Relaxed structures: TaV2

In TaV2, every V atom was replaced by Ti, Mo or W. Each began in the structure of TaV2, and the atoms and the lattice relaxed within its symmetry.

TaV2 (Fd-3m), relaxed in r2SCAN (VASP):
{"group": "Fd-3m", "origin": 2, "cell": {"a": 7.107}, "sites": [["Ta", "8a", 0.125, 0.125, 0.125], ["V", "16d", 0, 0, 0.5]]}

TaV2 (Fd-3m), relaxed in MS-B86bl (VASP):
{"group": "Fd-3m", "origin": 2, "cell": {"a": 7.099}, "sites": [["Ta", "8a", 0.125, 0.125, 0.125], ["V", "16d", 0, 0, 0.5]]}

TaTi2 (Fd-3m), spin-polarized, unstable to distortion according to a learned potential, relaxed in r2SCAN (VASP):
{"group": "Fd-3m", "origin": 2, "cell": {"a": 7.477}, "sites": [["Ta", "8a", 0.125, 0.125, 0.125], ["Ti", "16d", 0, 0, 0.5]]}

TaTi2 (Fd-3m), spin-polarized, unstable to distortion according to a learned potential, relaxed in LDA (GPAW) (doubtful):
{"group": "Fd-3m", "origin": 2, "cell": {"a": 7.286}, "sites": [["Ta", "8a", 0.125, 0.125, 0.125], ["Ti", "16d", 0, 0, 0.5]]}

TaTi2 (Fd-3m), spin-polarized, unstable to distortion according to a learned potential, relaxed in MS-B86bl (VASP):
{"group": "Fd-3m", "origin": 2, "cell": {"a": 7.473}, "sites": [["Ta", "8a", 0.125, 0.125, 0.125], ["Ti", "16d", 0, 0, 0.5]]}

TaMo2 (Fd-3m), relaxed in LDA (GPAW):
{"group": "Fd-3m", "origin": 2, "cell": {"a": 7.307}, "sites": [["Mo", "16d", 0, 0, 0.5], ["Ta", "8a", 0.125, 0.125, 0.125]]}

TaMo2 (Fd-3m), relaxed in MS-B86bl (VASP):
{"group": "Fd-3m", "origin": 2, "cell": {"a": 7.398}, "sites": [["Mo", "16d", 0, 0, 0.5], ["Ta", "8a", 0.125, 0.125, 0.125]]}

TaW2 (Fd-3m), relaxed in r2SCAN (VASP):
{"group": "Fd-3m", "origin": 2, "cell": {"a": 7.465}, "sites": [["Ta", "8a", 0.125, 0.125, 0.125], ["W", "16d", 0, 0, 0.5]]}

TaW2 (Fd-3m), relaxed in PBEsol (VASP):
{"group": "Fd-3m", "origin": 2, "cell": {"a": 7.425}, "sites": [["Ta", "8a", 0.125, 0.125, 0.125], ["W", "16d", 0, 0, 0.5]]}

TaW2 (Fd-3m), relaxed in LDA (GPAW):
{"group": "Fd-3m", "origin": 2, "cell": {"a": 7.365}, "sites": [["Ta", "8a", 0.125, 0.125, 0.125], ["W", "16d", 0, 0, 0.5]]}

TaW2 (Fd-3m), relaxed in MS-B86bl (VASP):
{"group": "Fd-3m", "origin": 2, "cell": {"a": 7.437}, "sites": [["Ta", "8a", 0.125, 0.125, 0.125], ["W", "16d", 0, 0, 0.5]]}

TaMo2 (Fd-3m), held on the lattice of TaV2, relaxed in r2SCAN (VASP):
{"group": "Fd-3m", "origin": 2, "cell": {"a": 7.107}, "sites": [["Mo", "16d", 0, 0, 0.5], ["Ta", "8a", 0.125, 0.125, 0.125]]}

TaMo2 (Fd-3m), held on the lattice of TaV2, relaxed in PBEsol (VASP):
{"group": "Fd-3m", "origin": 2, "cell": {"a": 7.052}, "sites": [["Mo", "16d", 0, 0, 0.5], ["Ta", "8a", 0.125, 0.125, 0.125]]}

TaMo2 (Fd-3m), held on the lattice of TaV2, relaxed in LDA (GPAW):
{"group": "Fd-3m", "origin": 2, "cell": {"a": 6.993}, "sites": [["Mo", "16d", 0, 0, 0.5], ["Ta", "8a", 0.125, 0.125, 0.125]]}

TaMo2 (Fd-3m), held on the lattice of TaV2, relaxed in MS-B86bl (VASP):
{"group": "Fd-3m", "origin": 2, "cell": {"a": 7.099}, "sites": [["Mo", "16d", 0, 0, 0.5], ["Ta", "8a", 0.125, 0.125, 0.125]]}
